Relaxed structures: CdZn2S2Te

One point defect at a time was put into CdZn2S2Te: S vacancy (next to 1 Cd and 3 Zn); Cd vacancy; Zn-on-Cd antisite. The perfect cell has 24 atoms. Its lattice was held, and the atoms relaxed.

CdZn2S2Te (P3m1), relaxed in r2SCAN+D4:
{"group": "P3m1", "cell": {"a": 4.086, "c": 10.021}, "sites": [["Cd", "1c", "2/3", "1/3", 0.6678], ["S", "1b", "1/3", "2/3", 0.5791], ["S", "1c", "2/3", "1/3", 0.9211], ["Te", "1a", 0, 0, 0.2476], ["Zn", "1a", 0, 0, 0.9855], ["Zn", "1b", "1/3", "2/3", 0.3489]]}

A neutral S vacancy (next to 1 Cd and 3 Zn) in CdZn2S2Te (P3m1), 24-atom cell, relaxed in r2SCAN:
23
Lattice="4.1027 -7.1061 0 -8.2055 0 0 0 0 -10.0624" pbc="T T T"
Zn -0.51 -6.9 -10.035
Zn -2.126 -4.101 -10.035
Zn -6.021 -3.479 -10.021
Zn -0.341 -0.199 -9.546
S -0.05 -4.769 -9.207
S -4.16 -4.745 -9.19
S -6.187 -1.235 -9.189
Cd -1.712 -0.99 -7.405
Cd -0.001 -4.74 -6.563
Cd -4.104 -4.617 -6.602
Cd -6.048 -1.249 -6.602
S -3.809 -2.201 -5.951
S -2.087 -5.945 -5.759
S 2.095 -5.946 -5.831
S 0.002 -2.321 -5.832
Zn -4.039 -2.335 -3.642
Zn 2.127 -5.947 -3.522
Zn 0.016 -2.292 -3.523
Zn -2.128 -5.968 -3.441
Te -6.108 -3.527 -2.585
Te 0.019 -7.103 -2.495
Te -2.037 -3.541 -2.495
Te -0.049 -0.029 -2.261

A neutral S vacancy (next to 1 Cd and 3 Zn) in CdZn2S2Te (P3m1), 24-atom cell, relaxed in PBEsol:
23
Lattice="4.0702 -7.0497 0 -8.1403 0 0 0 0 -9.984" pbc="T T T"
Zn -0.493 -6.853 -9.947
Zn -2.11 -4.054 -9.949
Zn -6.024 -3.48 -9.928
Zn -0.321 -0.188 -9.462
S -4.138 -4.724 -9.118
S -0.035 -4.721 -9.127
S -6.159 -1.224 -9.118
Cd -1.714 -0.989 -7.349
Cd -4.068 -4.582 -6.557
Cd -6.002 -1.235 -6.557
Cd 0.005 -4.698 -6.506
S -3.774 -2.18 -5.92
S 2.083 -5.906 -5.796
S -0.003 -2.295 -5.796
S -2.066 -5.895 -5.718
Zn -4.004 -2.314 -3.622
Zn 2.119 -5.899 -3.5
Zn 0.022 -2.269 -3.5
Zn -2.11 -5.921 -3.41
Te -6.056 -3.498 -2.564
Te 0.027 -7.044 -2.476
Te -2.016 -3.509 -2.477
Te -0.046 -0.029 -2.229

A neutral S vacancy (next to 1 Cd and 3 Zn) in CdZn2S2Te (P3m1), 24-atom cell, relaxed in r2SCAN+D4:
23
Lattice="4.0863 -7.0777 0 -8.1727 0 0 0 0 -10.0213" pbc="T T T"
Zn -0.489 -6.879 -9.98
Zn -2.114 -4.063 -9.978
Zn -6.024 -3.48 -9.973
Zn -0.338 -0.198 -9.518
S -4.146 -4.733 -9.154
S -0.037 -4.741 -9.164
S -6.17 -1.228 -9.154
Cd -1.734 -1.002 -7.404
Cd -4.09 -4.604 -6.576
Cd -6.03 -1.243 -6.575
Cd 0.006 -4.718 -6.527
S -3.792 -2.192 -5.935
S 2.088 -5.94 -5.815
S -0.011 -2.303 -5.814
S -2.076 -5.919 -5.73
Zn -4.02 -2.322 -3.63
Zn 2.123 -5.927 -3.514
Zn 0.02 -2.279 -3.514
Zn -2.113 -5.936 -3.417
Te -6.081 -3.515 -2.577
Te 0.026 -7.073 -2.478
Te -2.024 -3.517 -2.477
Te -0.043 -0.027 -2.248

A neutral Cd vacancy in CdZn2S2Te (P3m1), 24-atom cell, relaxed in r2SCAN:
{"group": "P3m1", "cell": {"a": 8.205, "c": 10.062}, "sites": [["Cd", "3d", 0.0128, 0.5064, 0.6595], ["S", "1a", 0, 0, 0.9171], ["S", "1c", "2/3", "1/3", 0.5838], ["S", "3d", 0.0004, 0.5002, 0.9187], ["S", "3d", 0.1568, 0.3135, 0.5872], ["Te", "1b", "1/3", "2/3", 0.2491], ["Te", "3d", 0.3332, 0.1666, 0.2453], ["Zn", "1b", "1/3", "2/3", 0.9764], ["Zn", "1c", "2/3", "1/3", 0.3591], ["Zn", "3d", 0.1655, 0.331, 0.3666], ["Zn", "3d", 0.323, 0.1615, 0.9716]]}

A neutral Cd vacancy in CdZn2S2Te (P3m1), 24-atom cell, relaxed in PBEsol:
{"group": "P3m1", "cell": {"a": 8.14, "c": 9.984}, "sites": [["Cd", "3d", 0.0142, 0.5071, 0.6589], ["S", "1a", 0, 0, 0.9144], ["S", "1c", "2/3", "1/3", 0.585], ["S", "3d", 0.0004, 0.5002, 0.9183], ["S", "3d", 0.1549, 0.3099, 0.5889], ["Te", "1b", "1/3", "2/3", 0.2491], ["Te", "3d", 0.3328, 0.1664, 0.2445], ["Zn", "1b", "1/3", "2/3", 0.9767], ["Zn", "1c", "2/3", "1/3", 0.3596], ["Zn", "3d", 0.1656, 0.3313, 0.3673], ["Zn", "3d", 0.3232, 0.1616, 0.9712]]}

A neutral Cd vacancy in CdZn2S2Te (P3m1), 24-atom cell, relaxed in r2SCAN+D4:
{"group": "P3m1", "cell": {"a": 8.173, "c": 10.021}, "sites": [["Cd", "3d", 0.0134, 0.5067, 0.6594], ["S", "1a", 0, 0, 0.9144], ["S", "1c", "2/3", "1/3", 0.5837], ["S", "3d", 0.0004, 0.5002, 0.919], ["S", "3d", 0.1554, 0.3107, 0.5885], ["Te", "1b", "1/3", "2/3", 0.25], ["Te", "3d", 0.3327, 0.1664, 0.2447], ["Zn", "1b", "1/3", "2/3", 0.9769], ["Zn", "1c", "2/3", "1/3", 0.3586], ["Zn", "3d", 0.1652, 0.3304, 0.3674], ["Zn", "3d", 0.3227, 0.1613, 0.9706]]}

A neutral Zn-on-Cd antisite in CdZn2S2Te (P3m1), 24-atom cell, relaxed in r2SCAN:
{"group": "P3m1", "cell": {"a": 8.205, "c": 10.062}, "sites": [["Cd", "3d", 0.001, 0.5005, 0.666], ["S", "1a", 0, 0, 0.9042], ["S", "1c", "2/3", "1/3", 0.5756], ["S", "3d", 0.0014, 0.5007, 0.9206], ["S", "3d", 0.1572, 0.3145, 0.586], ["Te", "1b", "1/3", "2/3", 0.2575], ["Te", "3d", 0.3312, 0.1656, 0.2451], ["Zn", "1a", 0, 0, 0.6675], ["Zn", "1b", "1/3", "2/3", 0.991], ["Zn", "1c", "2/3", "1/3", 0.3442], ["Zn", "3d", 0.1641, 0.3283, 0.3541], ["Zn", "3d", 0.3306, 0.1653, 0.9814]]}

A neutral Zn-on-Cd antisite in CdZn2S2Te (P3m1), 24-atom cell, relaxed in PBEsol:
{"group": "P3m1", "cell": {"a": 8.14, "c": 9.984}, "sites": [["Cd", "3d", 0.001, 0.5005, 0.6663], ["S", "1a", 0, 0, 0.9045], ["S", "1c", "2/3", "1/3", 0.5762], ["S", "3d", 0.0013, 0.5007, 0.9206], ["S", "3d", 0.1576, 0.3151, 0.5865], ["Te", "1b", "1/3", "2/3", 0.2568], ["Te", "3d", 0.3311, 0.1655, 0.2447], ["Zn", "1a", 0, 0, 0.6676], ["Zn", "1b", "1/3", "2/3", 0.9902], ["Zn", "1c", "2/3", "1/3", 0.3445], ["Zn", "3d", 0.1643, 0.3285, 0.3545], ["Zn", "3d", 0.3305, 0.1653, 0.9808]]}

A neutral Zn-on-Cd antisite in CdZn2S2Te (P3m1), 24-atom cell, relaxed in r2SCAN+D4:
{"group": "P3m1", "cell": {"a": 8.173, "c": 10.021}, "sites": [["Cd", "3d", 0.0012, 0.5006, 0.6661], ["S", "1a", 0, 0, 0.9044], ["S", "1c", "2/3", "1/3", 0.5758], ["S", "3d", 0.0015, 0.5007, 0.9208], ["S", "3d", 0.1572, 0.3143, 0.5862], ["Te", "1b", "1/3", "2/3", 0.2576], ["Te", "3d", 0.3312, 0.1656, 0.2448], ["Zn", "1a", 0, 0, 0.6677], ["Zn", "1b", "1/3", "2/3", 0.9911], ["Zn", "1c", "2/3", "1/3", 0.3443], ["Zn", "3d", 0.1641, 0.3282, 0.3542], ["Zn", "3d", 0.3306, 0.1653, 0.981]]}
